Relaxed structures: TiRu3Al2

Films of TiRu3Al2 with (010) faces were cut to different thicknesses. Each has the bulk's composition, and bare surfaces. Indices refer to the conventional cell of the ordered crystal (Cmmm). On the cubic axes of the simpler crystal in which Al and Ti aren't told apart, (010) is of the type {110}. The in-plane lattice was held at the bulk's, and all atoms relaxed.

TiRu3Al2 (Cmmm), relaxed in r2SCAN+rVV10:
{"group": "Cmmm", "cell": {"a": 4.238, "b": 12.684, "c": 3.025}, "sites": [["Al", "4i", 0, 0.1654, 0], ["Ru", "2d", 0, 0, 0.5], ["Ru", "4j", 0, 0.331, 0.5], ["Ti", "2b", 0, 0.5, 0]]}

The (010) surface of TiRu3Al2 (Cmmm), 6.3 Å film, relaxed in r2SCAN:
6
Lattice="3.0315 0 0 0 4.2476 0 0 0 17.281" pbc="T T F"
Ru 1.516 0 6.55
Al 0 2.124 6.561
Ti 0 0 8.641
Ru 1.516 2.124 8.641
Ru 1.516 0 10.731
Al 0 2.124 10.72

The (010) surface of TiRu3Al2 (Cmmm), 6.3 Å film, relaxed in PBEsol:
6
Lattice="3.0199 0 0 0 4.2303 0 0 0 17.281" pbc="T T F"
Al 0 2.115 6.546
Ru 1.51 0 6.574
Ti 0 0 8.641
Ru 1.51 2.115 8.641
Ru 1.51 0 10.707
Al 0 2.115 10.735

The (010) surface of TiRu3Al2 (Cmmm), 6.3 Å film, relaxed in r2SCAN+rVV10:
6
Lattice="3.0251 0 0 0 4.2378 0 0 0 17.281" pbc="T T F"
Ru 1.513 0 6.553
Al 0 2.119 6.558
Ti 0 0 8.641
Ru 1.513 2.119 8.641
Ru 1.513 0 10.728
Al 0 2.119 10.723

The (010) surface of TiRu3Al2 (Cmmm), 12.7 Å film, relaxed in r2SCAN:
12
Lattice="3.0315 0 0 0 4.2476 0 0 0 23.6184" pbc="T T F"
Ru 1.516 0 6.547
Al 0 2.124 6.561
Ti 0 0 8.616
Ru 1.516 2.124 8.651
Al 0 2.124 10.733
Ru 1.516 0 10.792
Ru 1.516 2.124 12.826
Al 0 0 12.885
Ru 1.516 0 14.968
Ti 0 2.124 15.003
Al 0 0 17.058
Ru 1.516 2.124 17.071

The (010) surface of TiRu3Al2 (Cmmm), 12.7 Å film, relaxed in PBEsol:
12
Lattice="3.0199 0 0 0 4.2303 0 0 0 23.6184" pbc="T T F"
Ru 1.51 0 6.576
Al 0 2.115 6.556
Ti 0 0 8.627
Ru 1.51 2.115 8.657
Al 0 2.115 10.733
Ru 1.51 0 10.795
Ru 1.51 2.115 12.823
Al 0 0 12.886
Ru 1.51 0 14.962
Ti 0 2.115 14.991
Ru 1.51 2.115 17.042
Al 0 0 17.062

The (010) surface of TiRu3Al2 (Cmmm), 12.7 Å film, relaxed in r2SCAN+rVV10:
12
Lattice="3.0251 0 0 0 4.2378 0 0 0 23.6184" pbc="T T F"
Ru 1.513 0 6.556
Al 0 2.119 6.564
Ti 0 0 8.623
Ru 1.513 2.119 8.656
Al 0 2.119 10.735
Ru 1.513 0 10.794
Ru 1.513 2.119 12.824
Al 0 0 12.884
Ru 1.513 0 14.962
Ti 0 2.119 14.995
Al 0 0 17.055
Ru 1.513 2.119 17.063

The (010) surface of TiRu3Al2 (Cmmm), 19.0 Å film, relaxed in r2SCAN:
18
Lattice="3.0315 0 0 0 4.2476 0 0 0 29.9558" pbc="T T F"
Ru 1.516 0 6.529
Al 0 2.124 6.547
Ti 0 0 8.596
Ru 1.516 2.124 8.638
Al 0 2.124 10.721
Ru 1.516 0 10.775
Ru 1.516 2.124 12.828
Al 0 0 12.875
Ru 1.516 0 14.978
Ti 0 2.124 14.978
Al 0 0 17.081
Ru 1.516 2.124 17.128
Ru 1.516 0 19.181
Al 0 2.124 19.235
Ru 1.516 2.124 21.318
Ti 0 0 21.36
Ru 1.516 0 23.427
Al 0 2.124 23.409

The (010) surface of TiRu3Al2 (Cmmm), 19.0 Å film, relaxed in PBEsol:
18
Lattice="3.0199 0 0 0 4.2303 0 0 0 29.9558" pbc="T T F"
Ru 1.51 0 6.571
Al 0 2.115 6.551
Ti 0 0 8.617
Ru 1.51 2.115 8.657
Al 0 2.115 10.733
Ru 1.51 0 10.785
Ru 1.51 2.115 12.836
Al 0 0 12.884
Ru 1.51 0 14.978
Ti 0 2.115 14.978
Al 0 0 17.072
Ru 1.51 2.115 17.119
Ru 1.51 0 19.171
Al 0 2.115 19.222
Ti 0 0 21.339
Ru 1.51 2.115 21.299
Ru 1.51 0 23.385
Al 0 2.115 23.404

The (010) surface of TiRu3Al2 (Cmmm), 19.0 Å film, relaxed in r2SCAN+rVV10:
18
Lattice="3.0251 0 0 0 4.2378 0 0 0 29.9558" pbc="T T F"
Ru 1.513 0 6.544
Al 0 2.119 6.556
Ti 0 0 8.61
Ru 1.513 2.119 8.65
Al 0 2.119 10.73
Ru 1.513 0 10.783
Ru 1.513 2.119 12.833
Al 0 0 12.879
Ru 1.513 0 14.978
Ti 0 2.119 14.978
Al 0 0 17.077
Ru 1.513 2.119 17.123
Ru 1.513 0 19.173
Al 0 2.119 19.226
Ti 0 0 21.346
Ru 1.513 2.119 21.306
Ru 1.513 0 23.411
Al 0 2.119 23.4
